Computed properties of HfNbP2 (P-6m2)

This crystal was modelled from TaNbP2 (P-6m2; itself made from NbN by substitution) by replacing Ta by Hf.

Method
Structure relaxed by PBEsol in the program GPAW. Relaxed separately: the machine-learned potential SevenNet-l3i5.

Computing times, on virtual CPUs of a shared server
Method | k-points | One run
PBEsol (GPAW) | 12×12×3 | 2.2 min on 2 CPUs
SCAN (VASP) | 12×12×3 | not given
SevenNet-l3i5 | n/a | under 1 s on 1 CPU
One run is the wall time to compute the 8-atom cell from scratch, at fixed geometry with those k-points, plus any analysis of its bands, orbitals and charges, which differs between methods.

A machine-learned potential finds that this structure, once disturbed, distorts and gains at least 7 meV per atom. The density of states is a broadened average over interpolated bands, and can be 20% or more from the value at the Fermi level itself. The formation energy's elemental references include orthorhombic P.

Properties
Method | Formation energy (eV/atom) | Volume per atom (Å³) | Bulk modulus (GPa) | Density of states at E_F (states/eV per atom)
PBEsol | −1.121 | 16.74 | n/a | 0.43
SevenNet-l3i5 | −1.098 | 17.21 | 152 | n/a

It has no band gap in PBEsol, and the states at the Fermi level are mainly Nb d and Hf d.

Stability
At 0 K, SevenNet-l3i5 finds no imaginary vibration in a supercell of 32 atoms.

Structure
Hexagonal, P-6m2 (No. 187), with a = 3.596 Å, c = 11.961 Å
P 2g (0, 0, 0.2577), 1e (2/3, 1/3, 0), 1d (1/3, 2/3, 1/2)
Nb 2i (2/3, 1/3, 0.3682)
Hf 2h (1/3, 2/3, 0.1387)